Relaxed structures: CrMn5GaGe

Shear strain was applied to CrMn5GaGe between [001] and [010]. The strain is the decrease of the right angle between them, in hundredths of a radian. Indices refer to the conventional cell of the ordered crystal (Amm2). On the hexagonal axes of the simpler crystal in which Cr and Mn aren't told apart, [001] is of the type <10-10> and [010] is of the type <11-20>. Only the atoms relaxed in the strained cells.

CrMn5GaGe (Amm2), +1.8% shear strain between [001] and [010], spin-polarized, relaxed in PBEsol (VASP) (doubtful):
{"group": "Pm", "cell": {"a": 5.017, "b": 4.115, "c": 5.097, "beta": 118.36}, "sites": [["Cr", "1a", 0.1543, 0, 0.846], ["Ga", "1b", 0.3378, 0.5, 0.6601], ["Ge", "1a", 0.6641, 0, 0.3374], ["Mn", "1a", 0.1558, 0, 0.3277], ["Mn", "1a", 0.6771, 0, 0.8482], ["Mn", "1b", 0.325, 0.5, 0.1559], ["Mn", "1b", 0.8417, 0.5, 0.672], ["Mn", "1b", 0.8443, 0.5, 0.1527]]}

CrMn5GaGe (Amm2), +3.6% shear strain between [001] and [010], spin-polarized, relaxed in PBEsol (VASP) (doubtful):
{"group": "Pm", "cell": {"a": 4.977, "b": 4.115, "c": 5.137, "beta": 118.37}, "sites": [["Cr", "1a", 0.1547, 0, 0.8462], ["Ga", "1b", 0.3365, 0.5, 0.6591], ["Ge", "1a", 0.6652, 0, 0.3381], ["Mn", "1a", 0.1579, 0, 0.3296], ["Mn", "1a", 0.6795, 0, 0.85], ["Mn", "1b", 0.3236, 0.5, 0.155], ["Mn", "1b", 0.8403, 0.5, 0.6705], ["Mn", "1b", 0.8424, 0.5, 0.1514]]}

CrMn5GaGe (Amm2), +5.4% shear strain between [001] and [010], spin-polarized, relaxed in PBEsol (VASP) (doubtful):
{"group": "Pm", "cell": {"a": 4.937, "b": 4.115, "c": 5.178, "beta": 118.39}, "sites": [["Cr", "1a", 0.1552, 0, 0.8466], ["Ga", "1b", 0.335, 0.5, 0.6581], ["Ge", "1a", 0.6665, 0, 0.3387], ["Mn", "1a", 0.1602, 0, 0.3314], ["Mn", "1a", 0.6822, 0, 0.8518], ["Mn", "1b", 0.322, 0.5, 0.1541], ["Mn", "1b", 0.8386, 0.5, 0.6691], ["Mn", "1b", 0.8403, 0.5, 0.1503]]}
